Relaxed structures: SrMg9Y2

In SrMg9Y2, one Mg atom in 27 (site 2 of 3) was replaced by Ca, Cd or Pb. All runs used one cell of 36 atoms, in which the atoms and the lattice relaxed.

SrMg9Y2 (C2/m), relaxed in PBEsol:
{"group": "C2/m", "cell": {"a": 10.512, "b": 6.074, "c": 10.476, "beta": 109.64}, "sites": [["Mg", "2d", 0, 0.5, 0.5], ["Mg", "4i", 0.0888, 0.5, 0.258], ["Mg", "4i", 0.1651, 0.5, 0.9967], ["Mg", "8j", 0.1654, 0.2458, 0.7422], ["Sr", "2a", 0, 0, 0], ["Y", "4i", 0.1471, 0, 0.4413]]}

Ca substituting for Mg (site 2 of 3) in SrMg9Y2 (C2/m), 1 in 27, relaxed in PBEsol:
36
Lattice="-3.0569 1.7649 9.8924 -0.0019 -10.588 -0.0008 9.1686 5.2956 -0.0008" pbc="T T T"
Ca -0.003 -7.058 0.008
Mg 3.059 -1.767 0.033
Sr 6.035 0.045 0.007
Mg 6.117 3.529 0.033
Mg 6.105 -5.262 2.547
Mg 1.497 -2.657 2.548
Mg 4.602 -2.665 2.546
Mg 3.059 0.026 2.546
Mg 4.564 2.632 2.546
Mg 7.665 2.642 2.546
Mg 1.59 -7.977 2.644
Mg 0.001 -5.227 2.646
Mg 7.582 -2.681 2.645
Y 6.124 -0.006 4.311
Y 3.039 -5.299 4.358
Y -0.003 0.016 4.359
Mg 3.027 -1.778 4.927
Mg 6.11 3.562 4.927
Mg 0.03 -7.077 4.954
Y 0.002 -3.504 5.569
Y 6.09 -3.543 5.568
Y 3.072 1.756 5.574
Mg -1.532 -6.175 7.231
Mg 4.583 -0.883 7.23
Mg 6.113 1.767 7.23
Mg 3.047 -3.561 7.346
Mg -1.504 -0.86 7.347
Mg 1.497 -0.866 7.347
Mg 4.555 4.431 7.347
Mg 1.559 -6.161 7.353
Mg 0.004 1.729 7.354
Mg -0.027 -7.044 9.859
Sr 0.075 -3.483 9.888
Mg 3.077 -1.746 9.859
Mg 6.107 3.502 9.859
Sr 6.111 6.971 9.888

Cd substituting for Mg (site 2 of 3) in SrMg9Y2 (C2/m), 1 in 27, relaxed in PBEsol:
36
Lattice="-3.0359 1.7528 9.8425 -0.0035 -10.5005 -0.0039 9.0919 5.2533 -0.0039" pbc="T T T"
Sr -0.004 -10.436 -0.004
Cd 0.003 -7.004 0.033
Sr 2.972 -5.281 -0.004
Mg 3.033 -1.748 0.03
Mg 6.063 3.498 0.03
Mg 1.527 -7.883 2.487
Mg -0.004 -5.229 2.488
Mg 6.055 -5.22 2.534
Mg 1.488 -2.636 2.538
Mg 4.568 -2.636 2.539
Mg 7.555 -2.631 2.484
Mg 3.033 0.031 2.54
Mg 4.521 2.609 2.54
Mg 7.599 2.613 2.539
Y 3.03 -5.246 4.335
Y -0.002 -0.003 4.339
Y 6.053 0.006 4.363
Mg -0.014 -6.993 4.904
Mg 3.035 -1.742 4.925
Mg 6.058 3.494 4.925
Y -0.005 -3.507 5.49
Y 6.063 -3.491 5.486
Y 3.019 1.758 5.488
Mg -1.552 -6.106 7.344
Mg 1.532 -6.108 7.292
Mg 3.024 -3.526 7.296
Mg -1.494 -0.858 7.3
Mg 1.485 -0.856 7.296
Mg 4.571 -0.852 7.35
Mg -0.005 1.725 7.296
Mg 6.055 1.719 7.35
Mg 4.516 4.393 7.296
Mg 2.968 -1.773 9.806
Sr 3.081 1.722 9.837
Mg 0.041 3.477 9.808
Mg 6.051 3.567 9.806

Pb substituting for Mg (site 2 of 3) in SrMg9Y2 (C2/m), 1 in 27, relaxed in PBEsol:
36
Lattice="-3.0389 1.7545 9.856 -0.001 -10.5232 -0.001 9.1128 5.2625 -0.001" pbc="T T T"
Mg 3.041 -1.754 0.033
Mg 6.078 3.506 0.033
Pb -0.003 -7.014 0.052
Mg 1.557 -7.915 2.545
Mg 6.067 -5.231 2.534
Mg 1.489 -2.639 2.535
Mg 4.578 -2.642 2.544
Mg 3.044 0.027 2.543
Mg 4.537 2.613 2.543
Mg 7.614 2.618 2.544
Mg -0.001 -5.221 2.555
Mg 7.558 -2.65 2.554
Y 3.043 -5.255 4.35
Y -0.002 -0.008 4.351
Y 6.067 0.005 4.375
Mg 0.011 -7.022 4.924
Mg 3.024 -1.761 4.92
Mg 6.075 3.524 4.92
Y 0.005 -3.51 5.502
Y 6.08 -3.51 5.502
Y 3.028 1.76 5.502
Mg -1.542 -6.125 7.301
Mg 1.538 -6.116 7.31
Mg 3.045 -3.536 7.312
Mg -1.491 -0.87 7.313
Mg 1.497 -0.857 7.313
Mg 4.575 -0.863 7.306
Mg -0.009 1.725 7.311
Mg 6.072 1.731 7.306
Mg 4.528 4.394 7.313
Sr -0.031 -3.523 9.849
Sr 6.073 -3.473 9.848
Mg 2.987 -1.778 9.824
Sr 3.064 1.739 9.847
Mg 0.044 3.483 9.823
Mg 6.071 3.564 9.824
